Relaxed structures: Y5Sb3

In Y5Sb3, one Y atom in 20 (15-fold site) was replaced by La or Lu. All runs used one cell of 32 atoms, in which the atoms and the lattice relaxed.

Y5Sb3 (P63/mcm), relaxed in SOGGA11 (VASP):
{"group": "P6_3/mcm", "cell": {"a": 9.095, "c": 6.452}, "sites": [["Sb", "6g", 0, 0.3861, 0.75], ["Y", "4d", "1/3", "2/3", 0], ["Y", "6g", 0, 0.2494, 0.25]]}

Y5Sb3 (P63/mcm), relaxed in r2SCAN+rVV10 (our DFT code):
{"group": "P6_3/mcm", "cell": {"a": 8.95, "c": 6.304}, "sites": [["Sb", "6g", 0, 0.3874, 0.75], ["Y", "4d", "1/3", "2/3", 0], ["Y", "6g", 0, 0.2487, 0.25]]}

Y5Sb3 (P63/mcm), relaxed in HSE06 (our DFT code):
{"group": "P6_3/mcm", "cell": {"a": 8.941, "c": 6.327}, "sites": [["Sb", "6g", 0, 0.3885, 0.25], ["Y", "4d", "1/3", "2/3", 0], ["Y", "6g", 0, 0.2485, 0.75]]}

La substituting for Y (15-fold site) in Y5Sb3 (P63/mcm), 1 in 20, relaxed in r2SCAN (our DFT code):
{"group": "Amm2", "cell": {"a": 12.718, "b": 15.647, "c": 8.981}, "sites": [["La", "2b", 0.5, 0, 0.2438], ["Sb", "2a", 0, 0, 0.6142], ["Sb", "2b", 0.5, 0, 0.6175], ["Sb", "4c", 0.2457, 0, 0.3871], ["Sb", "4d", 0, 0.1933, 0.1939], ["Sb", "4e", 0.5, 0.1987, 0.1912], ["Sb", "8f", 0.2503, 0.1935, 0.8063], ["Y", "2a", 0, 0, 0.2497], ["Y", "4c", 0.2508, 0, 0.7536], ["Y", "4d", 0, 0.1246, 0.8757], ["Y", "4e", 0.5, 0.1256, 0.8754], ["Y", "8f", 0.1245, 0.1672, 0.5007], ["Y", "8f", 0.2479, 0.1255, 0.1249], ["Y", "8f", 0.3742, 0.1645, 0.4984]]}

La substituting for Y (15-fold site) in Y5Sb3 (P63/mcm), 1 in 20, relaxed in PBEsol (our DFT code):
{"group": "Amm2", "cell": {"a": 12.496, "b": 15.469, "c": 8.879}, "sites": [["La", "2b", 0.5, 0, 0.2427], ["Sb", "2a", 0, 0, 0.6122], ["Sb", "2b", 0.5, 0, 0.6158], ["Sb", "4c", 0.2457, 0, 0.3889], ["Sb", "4d", 0, 0.1942, 0.1947], ["Sb", "4e", 0.5, 0.1994, 0.1926], ["Sb", "8f", 0.2505, 0.1944, 0.8054], ["Y", "2a", 0, 0, 0.2482], ["Y", "4c", 0.2505, 0, 0.7546], ["Y", "4d", 0, 0.1241, 0.8762], ["Y", "4e", 0.5, 0.1249, 0.8763], ["Y", "8f", 0.1245, 0.1671, 0.5006], ["Y", "8f", 0.2482, 0.1249, 0.1242], ["Y", "8f", 0.3743, 0.1645, 0.4984]]}

La substituting for Y (15-fold site) in Y5Sb3 (P63/mcm), 1 in 20, relaxed in SOGGA11 (VASP):
{"group": "Amm2", "cell": {"a": 12.95, "b": 15.83, "c": 9.085}, "sites": [["La", "2b", 0.5, 0, 0.2364], ["Sb", "2a", 0, 0, 0.6163], ["Sb", "2b", 0.5, 0, 0.6153], ["Sb", "4c", 0.2466, 0, 0.3864], ["Sb", "4d", 0, 0.1929, 0.1947], ["Sb", "4e", 0.5, 0.1971, 0.1903], ["Sb", "8f", 0.2504, 0.1932, 0.8071], ["Y", "2a", 0, 0, 0.2516], ["Y", "4c", 0.251, 0, 0.754], ["Y", "4d", 0, 0.1248, 0.8768], ["Y", "4e", 0.5, 0.126, 0.8738], ["Y", "8f", 0.1246, 0.1669, 0.5018], ["Y", "8f", 0.2483, 0.1256, 0.1255], ["Y", "8f", 0.3746, 0.1642, 0.4978]]}

La substituting for Y (15-fold site) in Y5Sb3 (P63/mcm), 1 in 20, relaxed in r2SCAN+rVV10 (our DFT code):
{"group": "Amm2", "cell": {"a": 12.653, "b": 15.594, "c": 8.951}, "sites": [["La", "2b", 0.5, 0, 0.2434], ["Sb", "2a", 0, 0, 0.6137], ["Sb", "2b", 0.5, 0, 0.6171], ["Sb", "4c", 0.2457, 0, 0.3875], ["Sb", "4d", 0, 0.1935, 0.1941], ["Sb", "4e", 0.5, 0.1989, 0.1915], ["Sb", "8f", 0.2503, 0.1937, 0.8061], ["Y", "2a", 0, 0, 0.2493], ["Y", "4c", 0.2507, 0, 0.7539], ["Y", "4d", 0, 0.1245, 0.8758], ["Y", "4e", 0.5, 0.1254, 0.8757], ["Y", "8f", 0.1245, 0.1672, 0.5007], ["Y", "8f", 0.2481, 0.1254, 0.1247], ["Y", "8f", 0.3742, 0.1645, 0.4984]]}

La substituting for Y (15-fold site) in Y5Sb3 (P63/mcm), 1 in 20, relaxed in HSE06 (our DFT code):
{"group": "Amm2", "cell": {"a": 12.695, "b": 15.579, "c": 8.944}, "sites": [["La", "2b", 0.5, 0, 0.2442], ["Sb", "2a", 0, 0, 0.6122], ["Sb", "2b", 0.5, 0, 0.6164], ["Sb", "4c", 0.2455, 0, 0.3887], ["Sb", "4d", 0, 0.194, 0.1946], ["Sb", "4e", 0.5, 0.1993, 0.1919], ["Sb", "8f", 0.2505, 0.1942, 0.8055], ["Y", "2a", 0, 0, 0.2492], ["Y", "4c", 0.2509, 0, 0.7537], ["Y", "4d", 0, 0.1243, 0.8758], ["Y", "4e", 0.5, 0.1253, 0.876], ["Y", "8f", 0.1245, 0.1675, 0.5006], ["Y", "8f", 0.2481, 0.1252, 0.1246], ["Y", "8f", 0.3742, 0.1644, 0.4984]]}

Lu substituting for Y (15-fold site) in Y5Sb3 (P63/mcm), 1 in 20, relaxed in r2SCAN (our DFT code):
{"group": "Amm2", "cell": {"a": 12.656, "b": 15.515, "c": 8.977}, "sites": [["Lu", "2a", 0, 0, 0.2497], ["Sb", "2a", 0, 0, 0.611], ["Sb", "2b", 0.5, 0, 0.6125], ["Sb", "4c", 0.2487, 0, 0.3871], ["Sb", "4d", 0, 0.1916, 0.1946], ["Sb", "4e", 0.5, 0.1936, 0.1934], ["Sb", "8f", 0.25, 0.1935, 0.8066], ["Y", "2b", 0.5, 0, 0.2487], ["Y", "4c", 0.2502, 0, 0.75], ["Y", "4d", 0, 0.1239, 0.8759], ["Y", "4e", 0.5, 0.1245, 0.8754], ["Y", "8f", 0.1247, 0.1673, 0.5006], ["Y", "8f", 0.2491, 0.124, 0.1244], ["Y", "8f", 0.3748, 0.1666, 0.4998]]}

Lu substituting for Y (15-fold site) in Y5Sb3 (P63/mcm), 1 in 20, relaxed in PBEsol (our DFT code):
{"group": "Amm2", "cell": {"a": 12.436, "b": 15.345, "c": 8.878}, "sites": [["Lu", "2a", 0, 0, 0.2479], ["Sb", "2a", 0, 0, 0.6093], ["Sb", "2b", 0.5, 0, 0.6108], ["Sb", "4c", 0.2488, 0, 0.3889], ["Sb", "4d", 0, 0.1928, 0.1954], ["Sb", "4e", 0.5, 0.1944, 0.1943], ["Sb", "8f", 0.2501, 0.1943, 0.8057], ["Y", "2b", 0.5, 0, 0.2477], ["Y", "4c", 0.2501, 0, 0.7512], ["Y", "4d", 0, 0.1233, 0.8765], ["Y", "4e", 0.5, 0.1238, 0.876], ["Y", "8f", 0.1248, 0.1673, 0.5006], ["Y", "8f", 0.2493, 0.1234, 0.1239], ["Y", "8f", 0.3748, 0.1666, 0.4998]]}

Lu substituting for Y (15-fold site) in Y5Sb3 (P63/mcm), 1 in 20, relaxed in SOGGA11 (VASP):
{"group": "Amm2", "cell": {"a": 12.886, "b": 15.731, "c": 9.092}, "sites": [["Lu", "2b", 0.5, 0, 0.2478], ["Sb", "2a", 0, 0, 0.6136], ["Sb", "2b", 0.5, 0, 0.6121], ["Sb", "4c", 0.2508, 0, 0.3863], ["Sb", "4d", 0, 0.193, 0.193], ["Sb", "4e", 0.5, 0.1919, 0.1941], ["Sb", "8f", 0.25, 0.1929, 0.8072], ["Y", "2a", 0, 0, 0.2492], ["Y", "4c", 0.2497, 0, 0.7496], ["Y", "4d", 0, 0.1247, 0.8751], ["Y", "4e", 0.5, 0.1242, 0.8756], ["Y", "8f", 0.1253, 0.1667, 0.4999], ["Y", "8f", 0.2506, 0.1243, 0.1249], ["Y", "8f", 0.3752, 0.1672, 0.5005]]}

Lu substituting for Y (15-fold site) in Y5Sb3 (P63/mcm), 1 in 20, relaxed in r2SCAN+rVV10 (our DFT code):
{"group": "Amm2", "cell": {"a": 12.59, "b": 15.464, "c": 8.947}, "sites": [["Lu", "2a", 0, 0, 0.2496], ["Sb", "2a", 0, 0, 0.6106], ["Sb", "2b", 0.5, 0, 0.6122], ["Sb", "4c", 0.2486, 0, 0.3875], ["Sb", "4d", 0, 0.1918, 0.1948], ["Sb", "4e", 0.5, 0.1938, 0.1935], ["Sb", "8f", 0.25, 0.1937, 0.8064], ["Y", "2b", 0.5, 0, 0.2485], ["Y", "4c", 0.2502, 0, 0.7503], ["Y", "4d", 0, 0.1237, 0.876], ["Y", "4e", 0.5, 0.1243, 0.8756], ["Y", "8f", 0.1247, 0.1673, 0.5006], ["Y", "8f", 0.2491, 0.1239, 0.1243], ["Y", "8f", 0.3748, 0.1665, 0.4998]]}

Lu substituting for Y (15-fold site) in Y5Sb3 (P63/mcm), 1 in 20, relaxed in HSE06 (our DFT code):
{"group": "Amm2", "cell": {"a": 12.638, "b": 15.46, "c": 8.939}, "sites": [["Lu", "2b", 0.5, 0, 0.2479], ["Sb", "2a", 0, 0, 0.6112], ["Sb", "2b", 0.5, 0, 0.6097], ["Sb", "4c", 0.2509, 0, 0.3887], ["Sb", "4d", 0, 0.1943, 0.1942], ["Sb", "4e", 0.5, 0.1931, 0.1953], ["Sb", "8f", 0.2499, 0.1942, 0.8059], ["Y", "2a", 0, 0, 0.2484], ["Y", "4c", 0.2497, 0, 0.7506], ["Y", "4d", 0, 0.1243, 0.8756], ["Y", "4e", 0.5, 0.1238, 0.8759], ["Y", "8f", 0.1252, 0.1665, 0.4999], ["Y", "8f", 0.2505, 0.124, 0.1243], ["Y", "8f", 0.3752, 0.1673, 0.5006]]}
